Trigonal CuHgMnF6 from first principles

The starting structure is that of LiCdCoF6 (P-31c), with Co replaced by Mn, Li replaced by Cu, and Cd replaced by Hg.

VASP relaxed the atoms and the lattice in PBE+U, with PBE PAW potentials (F, Mn_pv, Cu, Hg), a 520 eV cutoff, Gaussian smearing of 0.05 eV, U = 3.9 eV on Mn d and 5×5×2 k-points along the computed cell's own vectors. r2SCAN was run once at that geometry, with no U, from the same starting spins. The spins are collinear and spin–orbit coupling is left out, so no moment has an orbital part. An atom's moment is the part within a sphere round it, so the atoms' moments needn't add up to the cell's. In a test, such moments on V to Ni lay typically 0.2 to 0.4 μB from measured ordered moments. In a test, a search of spin orders like the one below ended with antiparallel spins for three in four known antiferromagnets, and with parallel ones for seven in eight ferromagnets.

Computing times, on virtual CPUs of a shared Intel Xeon server
Method | k-points | Work | Runs | Total CPU time
PBE+U (VASP) | 5×5×2 | 1 cell of 18 atoms, relaxed | 9 | 3.7 h
r2SCAN (VASP) | 5×5×2 | 1 cell of 18 atoms, fixed geometry | 1 | 57 min
A total includes any relaxation, mostly from another method's geometry, and further runs for band edges, spin states, other properties or references, whose cells and meshes can differ.

A machine-learned potential finds that the relaxed structure, once disturbed, distorts and gains about 12 meV per atom or more. In a metal, r2SCAN tends to overstate moments. The PBE+U formation energy is against the pure elements, each relaxed by the same method but with no U on Mn. It includes the fitted corrections of Wang et al. (2021) that the Materials Project uses: −0.462 eV for each F and −1.668 eV for each Mn. In a test on known compounds, such values lay typically 0.05 eV per atom from measured enthalpies, and over 0.18 in one case of ten. It doesn't show whether the crystal is stable against other compounds.

The crystal is trigonal, P-31c (No. 163), with a = 5.502 Å, c = 9.815 Å. These and the sites are of the conventional cell, and the computed one has 18 atoms.

Element | Site | Position | Spin moment in PBE+U (μB) | Spin moment in r2SCAN (μB)
F | 12i | 0.0102, 0.3592, 0.1381 | −0.02 | −0.01
Mn | 2d | 2/3, 1/3, 1/4 | 4.63 | 4.51
Cu | 2c | 1/3, 2/3, 1/4 | −0.69 | −0.70
Hg | 2b | 0, 0, 0 | 0.02 | 0.03

Property | Method and value
Net spin moment of the 18-atom cell | PBE+U gives 8.00 μB, r2SCAN gives 8.00 μB
Formation energy | PBE+U gives −2.132 eV/atom
Volume | PBE+U gives 14.29 Å³ per atom

In PBE+U the state given has antiparallel spins that don't cancel, and no gap or one of under 0.1 eV. Its spins started with sizes of 5 μB on Mn and 1 μB on Cu. The crystal was first relaxed from a start with parallel spins, and two other patterns of signs were then tried at that geometry. The lower lay 13 meV per atom of Cu or Mn below the first state, so it was relaxed in its turn and is the one given. The first had parallel spins, with a net moment of 12.00 μB for this cell. An order that wasn't tried may lie lower. The relaxation kept the symmetry of the atoms and their starting spins. Any distortions of under 0.02 Å were then averaged out.